Computed properties of ScHf3N (Cmcm)

This crystal was built from ScZr3N (Cmcm; itself made from Hf3AlN by substitution) by replacing Zr by Hf.

How was it computed?
We optimised the atoms and lattice with plane-wave PBEsol in VASP, keeping the symmetry. For comparison we relaxed it with the machine-learned potential PET-OMat-S.

Computing times, on virtual CPUs of a shared server
Method | k-points | One run
PBEsol (VASP) | 11×11×4 | 3 min on 6 CPUs
revTPSS (VASP) | 11×11×4 | 6.2 min on 16 CPUs
PET-OMat-S | n/a | under 1 s on 1 CPU
One run is the wall time to compute the 10-atom cell from scratch, at fixed geometry with those k-points, plus any analysis of its bands, orbitals and charges, which differs between methods.

The density of states is a broadened average over interpolated bands, and can be 20% or more from the value at the Fermi level itself. A review of the runs doubts the density of states, as the average over energy may be far from the value at the Fermi level itself, and can even change the other way.

Where are the atoms?
The crystal is orthorhombic (Cmcm). Its primitive cell in JSON:
{"lattice_angstrom": [[1.5804, -6.0043, 0.0], [1.5804, 6.0043, 0.0], [0.0, 0.0, 9.4291]], "species": ["N", "N", "Sc", "Sc", "Hf", "Hf", "Hf", "Hf", "Hf", "Hf"], "fractional": [[0.0, 0.0, 0.0], [0.0, 0.0, 0.5], [0.2514, 0.7486, 0.75], [0.7486, 0.2514, 0.25], [0.6232, 0.3768, 0.9913], [0.3768, 0.6232, 0.0087], [0.6232, 0.3768, 0.5087], [0.3768, 0.6232, 0.4913], [0.9894, 0.0106, 0.75], [0.0106, 0.9894, 0.25]]}

What does the calculation predict?
Method | Formation energy (eV/atom) | Volume per atom (Å³) | Bulk modulus (GPa) | Density of states within 0.4 eV of E_F (states/eV per atom)
PBEsol | −0.804 | 17.90 | n/a | 0.65
PET-OMat-S | −0.713 | 18.53 | 110 | n/a

It has no band gap in PBEsol, and the states at the Fermi level are mainly Hf d and Sc d.

What is known of its stability?
At 0 K, PET-OMat-S finds no imaginary vibration in a supercell of 40 atoms.